Relaxed structures: SiO2

In SiO2, one O atom in 16 (site 1 of 8) was replaced by N, F or P. All runs used one cell of 24 atoms, in which the atoms and the lattice relaxed.

N substituting for O (site 1 of 8) in SiO2 (P1), 1 in 16, spin-polarized, relaxed in PBE (VASP):
24
Lattice="3.0926 -3.4608 -6.046 -3.4926 3.5152 -6.1282 3.3881 6.9715 -0.0259" pbc="T T T"
Si 2.154 6.524 -10.644
O 3.451 6.024 -9.79
Si -1.5 2.335 -9.19
O 2.111 2.765 -8.577
O 5.169 4.674 -8.161
N 0.302 4.749 -8.09
O -0.409 2.126 -7.978
Si 0.836 3.155 -7.658
O 1.239 3.045 -6.091
O 6.062 3.23 -6.072
Si 0.694 2.954 -4.563
O -0.56 1.912 -4.529
O 4.431 1.915 -4.472
O 0.985 6.939 -4.191
O 2.57 -0.031 -4.093
O 0.175 4.401 -4.035
O 5.121 4.409 -3.882
Si 1.561 8.388 -3.664
Si 3.166 1.42 -3.566
O 1.939 2.491 -3.619
Si 0.422 5.755 -3.192
O 0.612 -0.652 -2.405
O 1.515 5.541 -1.985
Si 2.65 6.667 -1.61

F substituting for O (site 1 of 8) in SiO2 (P1), 1 in 16, relaxed in PBE (VASP):
24
Lattice="3.1749 -3.2845 -5.8771 -3.5292 3.8925 -6.2474 3.1954 6.9329 -0.3508" pbc="T T T"
Si 1.988 7.135 -10.954
O 3.266 6.488 -10.159
O 1.537 8.498 -10.196
Si -1.537 3.034 -9.186
O 1.881 2.532 -8.81
O 4.888 5.049 -8.376
O -0.559 2.998 -7.875
Si 1.026 3.221 -7.622
F 1.428 4.784 -7.597
O 5.854 3.59 -6.267
O 1.344 2.638 -6.147
O 4.248 2.21 -4.697
Si 0.628 2.94 -4.708
O -0.698 2.001 -4.594
O 0.225 4.516 -4.596
O 0.485 7.153 -4.503
Si 1.18 8.577 -4.053
O 2.657 0.176 -4.028
Si 3.127 1.715 -3.594
O 1.761 2.636 -3.575
Si 0.192 5.802 -3.614
O 0.547 -0.322 -2.451
O 1.294 5.727 -2.401
Si 2.368 6.898 -1.985

P substituting for O (site 1 of 8) in SiO2 (P1), 1 in 16, spin-polarized, relaxed in PBE (VASP):
24
Lattice="3.0797 -3.3242 -6.02 -3.5074 3.6669 -6.2836 3.3461 6.947 -0.1831" pbc="T T T"
Si 2.068 6.803 -10.984
O 3.379 6.266 -10.161
Si -1.514 2.613 -9.302
O 2.01 2.745 -8.768
O 4.991 4.874 -8.379
O -0.503 2.348 -8.04
P 0.52 5.414 -7.791
Si 0.866 3.2 -7.705
O 5.923 3.427 -6.265
O 1.32 2.804 -6.188
Si 0.691 2.908 -4.69
O -0.589 1.903 -4.606
O 4.363 2.041 -4.641
O 0.197 4.422 -4.352
O 0.814 6.999 -4.421
O 2.7 0.052 -4.007
O 5.066 4.52 -4.014
Si 1.438 8.439 -3.932
Si 3.201 1.569 -3.581
O 1.882 2.536 -3.65
Si 0.359 5.752 -3.445
O 0.6 -0.454 -2.45
O 1.489 5.582 -2.265
Si 2.556 6.758 -1.841
